Relaxed structures: Mo5RuAl2

One point defect at a time was put into Mo5RuAl2: Al-on-Mo antisite (site 1 of 2); Al-on-Ru antisite; C interstitial. The perfect cell has 32 atoms. Its lattice was held, and the atoms relaxed.

Mo5RuAl2 (P-4m2), relaxed in r2SCAN:
{"group": "P-4m2", "cell": {"a": 4.914, "c": 4.939}, "sites": [["Al", "2g", 0, 0.5, 0.2398], ["Mo", "1d", 0, 0, 0.5], ["Mo", "4k", 0.2489, 0.5, 0.7439], ["Ru", "1a", 0, 0, 0]]}

Mo5RuAl2 (P-4m2), relaxed in r2SCAN+rVV10:
{"group": "P-4m2", "cell": {"a": 4.904, "c": 4.928}, "sites": [["Al", "2g", 0, 0.5, 0.2399], ["Mo", "1d", 0, 0, 0.5], ["Mo", "4k", 0.2489, 0.5, 0.744], ["Ru", "1a", 0, 0, 0]]}

A neutral Al-on-Mo antisite (site 1 of 2) in Mo5RuAl2 (P-4m2), 32-atom cell, relaxed in r2SCAN:
{"group": "I-4m2", "cell": {"a": 9.828, "c": 9.878}, "sites": [["Al", "2a", 0, 0, 0], ["Al", "8i", 0, 0.2462, 0.1291], ["Al", "8i", 0, 0.2485, 0.6293], ["Mo", "2b", 0, 0, 0.5], ["Mo", "4f", 0, 0.5, 0.0001], ["Mo", "16j", 0.1242, 0.2508, 0.3776], ["Mo", "16j", 0.1247, 0.2502, 0.8769], ["Ru", "2c", 0, 0.5, 0.25], ["Ru", "2d", 0, 0.5, 0.75], ["Ru", "4e", 0, 0, 0.2498]]}

A neutral Al-on-Mo antisite (site 1 of 2) in Mo5RuAl2 (P-4m2), 32-atom cell, relaxed in PBEsol:
{"group": "I-4m2", "cell": {"a": 9.778, "c": 9.829}, "sites": [["Al", "2a", 0, 0, 0], ["Al", "8i", 0, 0.2467, 0.1289], ["Al", "8i", 0, 0.2486, 0.629], ["Mo", "2b", 0, 0, 0.5], ["Mo", "4f", 0, 0.5, 0], ["Mo", "16j", 0.1244, 0.2506, 0.3774], ["Mo", "16j", 0.1248, 0.2503, 0.8767], ["Ru", "2c", 0, 0.5, 0.25], ["Ru", "2d", 0, 0.5, 0.75], ["Ru", "4e", 0, 0, 0.2495]]}

A neutral Al-on-Mo antisite (site 1 of 2) in Mo5RuAl2 (P-4m2), 32-atom cell, relaxed in r2SCAN+rVV10:
{"group": "I-4m2", "cell": {"a": 9.807, "c": 9.856}, "sites": [["Al", "2a", 0, 0, 0], ["Al", "8i", 0, 0.2462, 0.129], ["Al", "8i", 0, 0.2485, 0.6292], ["Mo", "2b", 0, 0, 0.5], ["Mo", "4f", 0, 0.5, 0.0001], ["Mo", "16j", 0.1242, 0.2508, 0.3775], ["Mo", "16j", 0.1247, 0.2502, 0.8768], ["Ru", "2c", 0, 0.5, 0.25], ["Ru", "2d", 0, 0.5, 0.75], ["Ru", "4e", 0, 0, 0.2497]]}

A neutral Al-on-Ru antisite in Mo5RuAl2 (P-4m2), 32-atom cell, relaxed in r2SCAN:
{"group": "I-4m2", "cell": {"a": 9.828, "c": 9.878}, "sites": [["Al", "2a", 0, 0, 0], ["Al", "8i", 0, 0.2505, 0.8791], ["Al", "8i", 0, 0.2507, 0.3804], ["Mo", "2c", 0, 0.5, 0.25], ["Mo", "2d", 0, 0.5, 0.75], ["Mo", "4e", 0, 0, 0.2534], ["Mo", "16j", 0.1241, 0.2496, 0.6279], ["Mo", "16j", 0.1247, 0.2474, 0.1285], ["Ru", "2b", 0, 0, 0.5], ["Ru", "4f", 0, 0.5, 0.0006]]}

A neutral Al-on-Ru antisite in Mo5RuAl2 (P-4m2), 32-atom cell, relaxed in PBEsol:
{"group": "I-4m2", "cell": {"a": 9.778, "c": 9.829}, "sites": [["Al", "2a", 0, 0, 0], ["Al", "8i", 0, 0.2504, 0.3801], ["Al", "8i", 0, 0.2506, 0.8787], ["Mo", "2c", 0, 0.5, 0.25], ["Mo", "2d", 0, 0.5, 0.75], ["Mo", "4e", 0, 0, 0.2531], ["Mo", "16j", 0.1243, 0.2496, 0.6278], ["Mo", "16j", 0.1248, 0.2477, 0.1284], ["Ru", "2b", 0, 0, 0.5], ["Ru", "4f", 0, 0.5, 0.0006]]}

A neutral Al-on-Ru antisite in Mo5RuAl2 (P-4m2), 32-atom cell, relaxed in r2SCAN+rVV10:
{"group": "I-4m2", "cell": {"a": 9.807, "c": 9.856}, "sites": [["Al", "2a", 0, 0, 0], ["Al", "8i", 0, 0.2504, 0.8791], ["Al", "8i", 0, 0.2506, 0.3804], ["Mo", "2c", 0, 0.5, 0.25], ["Mo", "2d", 0, 0.5, 0.75], ["Mo", "4e", 0, 0, 0.2533], ["Mo", "16j", 0.1241, 0.2496, 0.6279], ["Mo", "16j", 0.1248, 0.2475, 0.1284], ["Ru", "2b", 0, 0, 0.5], ["Ru", "4f", 0, 0.5, 0.0006]]}
